Relaxed structures: Hf2ZrTiO8

In Hf2ZrTiO8, every Zr atom was replaced by Ge or Sn. Each began in the structure of Hf2ZrTiO8, and the atoms and the lattice relaxed within its symmetry.

Hf2ZrTiO8 (Cmm2), relaxed in r2SCAN+D3(BJ)-ATM:
{"group": "Cmm2", "cell": {"a": 6.742, "b": 6.764, "c": 6.33}, "sites": [["Hf", "2a", 0, 0, 0.2491], ["Hf", "2b", 0, 0.5, 0.9956], ["O", "4d", 0.1949, 0.5, 0.2482], ["O", "4d", 0.2054, 0.5, 0.7518], ["O", "4e", 0, 0.1894, 0.5119], ["O", "4e", 0, 0.1909, 0.9883], ["Ti", "2a", 0, 0, 0.7503], ["Zr", "2b", 0, 0.5, 0.5047]]}

Hf2GeTiO8 (Cmm2), relaxed in r2SCAN+D3(BJ)-ATM:
{"group": "Cmm2", "cell": {"a": 6.591, "b": 6.596, "c": 6.148}, "sites": [["Ge", "2b", 0, 0.5, 0.4951], ["Hf", "2a", 0, 0, 0.7445], ["Hf", "2b", 0, 0.5, 0.006], ["O", "4d", 0.1873, 0.5, 0.7288], ["O", "4d", 0.1974, 0.5, 0.2685], ["O", "4e", 0, 0.1896, 0.0126], ["O", "4e", 0, 0.2049, 0.4876], ["Ti", "2a", 0, 0, 0.2593]]}

Hf2SnTiO8 (Cmm2), relaxed in PBEsol:
{"group": "Cmm2", "cell": {"a": 6.72, "b": 6.746, "c": 6.284}, "sites": [["Hf", "2a", 0, 0, 0.7507], ["Hf", "2b", 0, 0.5, 0.0057], ["O", "4d", 0.1905, 0, 0.0127], ["O", "4d", 0.1912, 0, 0.4887], ["O", "4e", 0, 0.2938, 0.2495], ["O", "4e", 0, 0.3058, 0.748], ["Sn", "2b", 0, 0.5, 0.4946], ["Ti", "2a", 0, 0, 0.2513]]}

Hf2SnTiO8 (Cmm2), relaxed in r2SCAN+D3(BJ)-ATM:
{"group": "Cmm2", "cell": {"a": 6.713, "b": 6.732, "c": 6.293}, "sites": [["Hf", "2a", 0, 0, 0.7498], ["Hf", "2b", 0, 0.5, 0.0056], ["O", "4d", 0.1905, 0, 0.0124], ["O", "4d", 0.1922, 0, 0.4888], ["O", "4e", 0, 0.2944, 0.2508], ["O", "4e", 0, 0.3062, 0.7473], ["Sn", "2b", 0, 0.5, 0.4948], ["Ti", "2a", 0, 0, 0.2512]]}

Hf2GeTiO8 (Cmm2), held on the lattice of Hf2ZrTiO8, relaxed in r2SCAN:
{"group": "Cmm2", "cell": {"a": 6.754, "b": 6.776, "c": 6.336}, "sites": [["Ge", "2b", 0, 0.5, 0.495], ["Hf", "2a", 0, 0, 0.75], ["Hf", "2b", 0, 0.5, 0.0069], ["O", "4d", 0.1859, 0.5, 0.7275], ["O", "4d", 0.1927, 0.5, 0.2683], ["O", "4e", 0, 0.1895, 0.0093], ["O", "4e", 0, 0.198, 0.4855], ["Ti", "2a", 0, 0, 0.2671]]}

Hf2GeTiO8 (Cmm2), held on the lattice of Hf2ZrTiO8, relaxed in PBEsol:
{"group": "Cmm2", "cell": {"a": 6.743, "b": 6.76, "c": 6.31}, "sites": [["Ge", "2b", 0, 0.5, 0.4948], ["Hf", "2a", 0, 0, 0.7505], ["Hf", "2b", 0, 0.5, 0.0067], ["O", "4d", 0.1866, 0.5, 0.7288], ["O", "4d", 0.1939, 0.5, 0.2667], ["O", "4e", 0, 0.1895, 0.01], ["O", "4e", 0, 0.1976, 0.4854], ["Ti", "2a", 0, 0, 0.2661]]}

Hf2GeTiO8 (Cmm2), held on the lattice of Hf2ZrTiO8, relaxed in r2SCAN+D3(BJ)-ATM:
{"group": "Cmm2", "cell": {"a": 6.742, "b": 6.764, "c": 6.33}, "sites": [["Ge", "2b", 0, 0.5, 0.505], ["Hf", "2a", 0, 0, 0.2506], ["Hf", "2b", 0, 0.5, 0.9932], ["O", "4d", 0.186, 0.5, 0.2724], ["O", "4d", 0.1931, 0.5, 0.7318], ["O", "4e", 0, 0.1894, 0.9903], ["O", "4e", 0, 0.1985, 0.5143], ["Ti", "2a", 0, 0, 0.7336]]}
